Relaxed structures: CaMgH4

Biaxial strain was applied to CaMgH4 in the (010) plane. Positive strain is tensile. Indices refer to the conventional cell of the ordered crystal (P21/m). The atoms and the rest of the lattice relaxed, so that the only stress is the imposed one.

CaMgH4 (P21/m), -0.75% biaxial strain in the (010) plane, relaxed in PBE (VASP):
{"group": "P2_1/m", "cell": {"a": 5.819, "b": 3.668, "c": 6.064, "beta": 100.29}, "sites": [["Ca", "2e", 0.3972, 0.25, 0.7351], ["H", "2e", 0.0463, 0.25, 0.8709], ["H", "2e", 0.1665, 0.75, 0.5761], ["H", "2e", 0.331, 0.75, 0.9558], ["H", "2e", 0.3576, 0.25, 0.337], ["Mg", "2e", 0.0338, 0.25, 0.207]]}

CaMgH4 (P21/m), -1.5% biaxial strain in the (010) plane, relaxed in PBE (VASP):
{"group": "P2_1/m", "cell": {"a": 5.775, "b": 3.685, "c": 6.018, "beta": 100.29}, "sites": [["Ca", "2e", 0.3985, 0.25, 0.7341], ["H", "2e", 0.0465, 0.25, 0.8703], ["H", "2e", 0.1675, 0.75, 0.5725], ["H", "2e", 0.3309, 0.75, 0.9542], ["H", "2e", 0.3578, 0.25, 0.3359], ["Mg", "2e", 0.032, 0.25, 0.207]]}

CaMgH4 (P21/m), -2.25% biaxial strain in the (010) plane, relaxed in PBE (VASP):
{"group": "P2_1/m", "cell": {"a": 5.732, "b": 3.702, "c": 5.973, "beta": 100.29}, "sites": [["Ca", "2e", 0.3997, 0.25, 0.7332], ["H", "2e", 0.0466, 0.25, 0.8698], ["H", "2e", 0.1684, 0.75, 0.569], ["H", "2e", 0.3309, 0.75, 0.9526], ["H", "2e", 0.3582, 0.25, 0.3346], ["Mg", "2e", 0.0304, 0.25, 0.207]]}

CaMgH4 (P21/m), -2.25% biaxial strain in the (010) plane, other dimensions held, relaxed in PBE (VASP):
{"group": "P2_1/m", "cell": {"a": 5.732, "b": 3.652, "c": 5.973, "beta": 100.29}, "sites": [["Ca", "2e", 0.399, 0.25, 0.7336], ["H", "2e", 0.0466, 0.25, 0.87], ["H", "2e", 0.1677, 0.75, 0.5691], ["H", "2e", 0.33, 0.75, 0.9536], ["H", "2e", 0.3597, 0.25, 0.3358], ["Mg", "2e", 0.0331, 0.25, 0.2084]]}
